Crystal record: Pb2LaPS6 (C2/m)

Pb2LaPS6 was derived from Ba2BiSbS6 (C2/m; itself made from Ba2BiSbO6 by substitution) by replacing Ba by Pb, then replacing Sb by P, then replacing Bi by La.

How was it computed?
Structure relaxed by PBE in the program Quantum ESPRESSO. Relaxed separately: the machine-learned potential PET-MAD-S 1.6.

Computing times, on virtual CPUs of a shared server
Method | k-points | One run
PBE (Quantum ESPRESSO) | 6×6×6 | 3.7 min on 8 CPUs
rSCAN (VASP) | 6×6×6 | not given
PET-MAD-S 1.6 | n/a | under 1 s on 1 CPU
One run is the wall time to compute the 10-atom cell from scratch, at fixed geometry with those k-points, plus any analysis of its bands, orbitals and charges, which differs between methods.

A machine-learned potential finds that this structure, once disturbed, distorts and gains at least 27 meV per atom. The density of states is a broadened average over interpolated bands, and can be 20% or more from the value at the Fermi level itself. The orbitals' densities at the program's own Fermi level add up to more than the PBE density of states. Two such values in three are over 10% too low, and some by half. The formation energy's elemental references include orthorhombic P and the S8 molecule. A review of the runs doubts the density of states, as the average over energy may be far from the value at the Fermi level itself, and can even change the other way.

Where are the atoms?
The crystal is monoclinic (C2/m). Its primitive cell in extended XYZ format, in Å:
10
Lattice="5.7266 -3.4477 0.0651 5.7266 3.4477 0.0651 -3.7725 0 6.0699" pbc="T T T"
S 2.523 -1.596 4.041
S 5.158 -1.596 2.159
S 5.158 1.596 2.159
S 2.523 1.596 4.041
S 2.52 0 1.236
S 5.16 0 4.964
P 3.84 0 3.1
Pb 7.604 0 1.938
Pb 0.077 0 4.262
La 0 0 0

What is known of its stability?
At 0 K, PET-MAD-S 1.6 finds it unstable, with imaginary vibration in a supercell of 80 atoms (down to 28i cm⁻¹).

What does the calculation predict?
Method | Formation energy (eV/atom) | Volume per atom (Å³) | Bulk modulus (GPa) | Density of states at E_F (states/eV per atom)
PBE | −0.580 | 24.14 | n/a | 0.19
PET-MAD-S 1.6 | −0.749 | 24.06 | 52 | n/a

It has no band gap in PBE, and the states at the Fermi level are mainly S p.